Relaxed structures: InB2N3

One point defect at a time was put into a sheet of InB2N3: N vacancy; In vacancy. The perfect cell has 24 atoms. Its lattice was held, and the atoms relaxed.

A sheet of InB2N3, relaxed in LDA (GPAW):
24
Lattice="9.6771 0 0 -4.8386 8.3807 0 0 0 13.037" pbc="T T F"
B 0 0 6.519
B 4.839 0 6.519
N 1.42 0.334 6.519
N 6.259 0.334 6.519
N 3.84 1.063 6.519
N 8.678 1.063 6.519
B 2.419 1.397 6.519
B 7.258 1.397 6.519
In 0 2.794 6.519
N 1.998 2.794 6.519
In 4.839 2.794 6.519
N 6.837 2.794 6.519
B -2.419 4.19 6.519
B 2.419 4.19 6.519
N -0.999 4.524 6.519
N 3.84 4.524 6.519
N 1.42 5.254 6.519
N 6.259 5.254 6.519
B 0 5.587 6.519
B 4.839 5.587 6.519
In -2.419 6.984 6.519
N -0.421 6.984 6.519
In 2.419 6.984 6.519
N 4.417 6.984 6.519

A neutral N vacancy in a sheet of InB2N3, 24-atom cell, spin-polarized, relaxed in LDA (GPAW):
23
Lattice="9.6771 0 0 -4.8386 8.3807 0 0 0 13.037" pbc="T T F"
N 3.998 1.065 6.333
B 2.647 1.382 6.348
N 8.68 1.078 6.44
N 2.051 2.687 6.37
In 0.046 2.811 6.391
B -2.401 4.265 6.419
N -0.979 4.526 6.382
N 6.284 5.357 6.438
In -2.562 7.327 6.416
B 7.239 1.41 6.516
In 4.918 2.821 6.469
N 6.888 2.83 6.462
B 2.422 4.172 6.484
N 3.849 4.48 6.528
B 4.833 5.543 6.51
B 0.003 5.603 6.483
N -0.451 6.986 6.524
B 4.335 8.195 6.454
B 0.107 8.324 6.491
N 1.422 5.207 6.59
N 4.324 6.897 6.602
N 6.336 0.289 6.653
In 2.259 6.886 7.563
